Relaxed structures: Y6AlGaC2

In Y6AlGaC2, every Al atom was replaced by Zn or In. Each began in the structure of Y6AlGaC2, and the atoms and the lattice relaxed within its symmetry.

Y6AlGaC2 (Fm-3m), relaxed in PBEsol (VASP):
{"group": "Fm-3m", "cell": {"a": 9.643}, "sites": [["Al", "4a", 0, 0, 0], ["C", "8c", 0.25, 0.25, 0.25], ["Ga", "4b", 0, 0, 0.5], ["Y", "24d", 0, 0.25, 0.25]]}

Y6AlGaC2 (Fm-3m), relaxed in r2SCAN+rVV10 (VASP):
{"group": "Fm-3m", "cell": {"a": 9.72}, "sites": [["Al", "4a", 0, 0, 0], ["C", "8c", 0.25, 0.25, 0.25], ["Ga", "4b", 0, 0, 0.5], ["Y", "24d", 0, 0.25, 0.25]]}

Y6AlGaC2 (Fm-3m), relaxed in rev-vdW-DF2 (CP2K):
{"group": "Fm-3m", "cell": {"a": 9.72}, "sites": [["Al", "4a", 0, 0, 0], ["C", "8c", 0.25, 0.25, 0.25], ["Ga", "4b", 0, 0, 0.5], ["Y", "24d", 0, 0.25, 0.25]]}

Y6ZnGaC2 (Fm-3m), unstable to distortion according to a learned potential, relaxed in rev-vdW-DF2 (CP2K):
{"group": "Fm-3m", "cell": {"a": 9.711}, "sites": [["C", "8c", 0.25, 0.25, 0.25], ["Ga", "4b", 0, 0, 0.5], ["Y", "24d", 0, 0.25, 0.25], ["Zn", "4a", 0, 0, 0]]}

Y6InGaC2 (Fm-3m), relaxed in rev-vdW-DF2 (CP2K):
{"group": "Fm-3m", "cell": {"a": 9.753}, "sites": [["C", "8c", 0.25, 0.25, 0.25], ["Ga", "4b", 0, 0, 0.5], ["In", "4a", 0, 0, 0], ["Y", "24d", 0, 0.25, 0.25]]}

Y6InGaC2 (Fm-3m), held on the lattice of Y6AlGaC2, relaxed in PBEsol (VASP):
{"group": "Fm-3m", "cell": {"a": 9.644}, "sites": [["C", "8c", 0.25, 0.25, 0.25], ["Ga", "4b", 0, 0, 0.5], ["In", "4a", 0, 0, 0], ["Y", "24d", 0, 0.25, 0.25]]}

Y6InGaC2 (Fm-3m), held on the lattice of Y6AlGaC2, relaxed in rev-vdW-DF2 (CP2K):
{"group": "Fm-3m", "cell": {"a": 9.72}, "sites": [["C", "8c", 0.25, 0.25, 0.25], ["Ga", "4b", 0, 0, 0.5], ["In", "4a", 0, 0, 0], ["Y", "24d", 0, 0.25, 0.25]]}
